Relaxed structures: SrAlSnH

Films of SrAlSnH with (11-20) faces were cut to different thicknesses. Each has the bulk's composition, and bare surfaces. Indices refer to the conventional cell of the ordered crystal (P3m1). The in-plane lattice was held at the bulk's, and all atoms relaxed.

The (11-20) surface of SrAlSnH (P3m1), 4.5 Å film, relaxed in r2SCAN (VASP):
8
Lattice="5.1261 0 0 0 7.7835 0 0 0 15.2359" pbc="T T F"
H 1.226 4.469 5.415
Sn 2.546 1.055 6.392
Sr 4.979 6.329 6.509
Al 2.164 3.714 6.57
Sr 4.979 2.438 8.727
Al 2.164 7.605 8.666
Sn 2.546 4.947 8.844
H 1.226 0.577 9.821

The (11-20) surface of SrAlSnH (P3m1), 4.5 Å film, relaxed in PBEsol (VASP):
8
Lattice="4.9663 0 0 0 7.7494 0 0 0 15.2359" pbc="T T F"
H 1.186 4.47 5.382
Sn 2.468 1.043 6.387
Sr 4.82 6.287 6.522
Al 2.101 3.699 6.562
Sr 4.82 2.412 8.714
Al 2.101 7.573 8.674
Sn 2.468 4.917 8.849
H 1.186 0.596 9.854

The (11-20) surface of SrAlSnH (P3m1), 6.7 Å film, relaxed in r2SCAN (VASP):
12
Lattice="5.1261 0 0 0 7.7835 0 0 0 17.4717" pbc="T T F"
H 1.344 4.583 5.582
Sn 2.553 1.042 6.204
Al 2.165 3.574 6.608
Sr 0.025 6.567 6.58
Al 2.294 0.077 8.736
Sr 4.8 2.293 8.736
Sn 2.733 5.123 8.736
H 0.491 7.677 8.736
Al 2.165 3.574 10.863
Sr 0.025 6.567 10.892
Sn 2.553 1.042 11.268
H 1.344 4.583 11.889

The (11-20) surface of SrAlSnH (P3m1), 6.7 Å film, relaxed in PBEsol (VASP):
12
Lattice="4.9663 0 0 0 7.7494 0 0 0 17.4717" pbc="T T F"
H 1.313 4.594 5.551
Sn 2.478 1.029 6.196
Al 2.094 3.559 6.602
Sr 0.016 6.506 6.618
Al 2.263 0.084 8.736
Sr 4.669 2.295 8.736
Sn 2.63 5.095 8.736
H 0.426 7.648 8.736
Al 2.094 3.559 10.87
Sr 0.016 6.506 10.853
Sn 2.478 1.029 11.276
H 1.313 4.594 11.921

The (11-20) surface of SrAlSnH (P3m1), 8.9 Å film, relaxed in r2SCAN (VASP):
16
Lattice="5.1261 0 0 0 7.7835 0 0 0 19.7076" pbc="T T F"
H 1.383 4.596 5.377
Sn 2.628 1.079 6.269
Al 2.136 3.617 6.474
Sr 0.058 6.61 6.543
Sn 2.717 5.102 8.581
Al 2.287 0.013 8.728
Sr 4.979 2.404 8.821
H 0.515 7.714 8.815
H 0.515 3.823 10.893
Sr 4.979 6.295 10.886
Al 2.287 3.905 10.98
Sn 2.717 1.21 11.127
Sr 0.058 2.718 13.164
Al 2.136 7.508 13.234
Sn 2.628 4.971 13.439
H 1.383 0.704 14.331

The (11-20) surface of SrAlSnH (P3m1), 8.9 Å film, relaxed in PBEsol (VASP):
16
Lattice="4.9663 0 0 0 7.7494 0 0 0 19.7076" pbc="T T F"
H 1.336 4.612 5.364
Sn 2.565 1.07 6.254
Al 2.056 3.6 6.473
Sr 0.048 6.551 6.584
Sn 2.617 5.069 8.588
Al 2.259 0.017 8.717
Sr 4.851 2.396 8.846
H 0.45 7.682 8.801
H 0.45 3.807 10.907
Sr 4.851 6.271 10.862
Al 2.259 3.892 10.991
Sn 2.617 1.194 11.119
Sr 0.048 2.676 13.124
Al 2.056 7.474 13.235
Sn 2.565 4.945 13.454
H 1.336 0.738 14.343
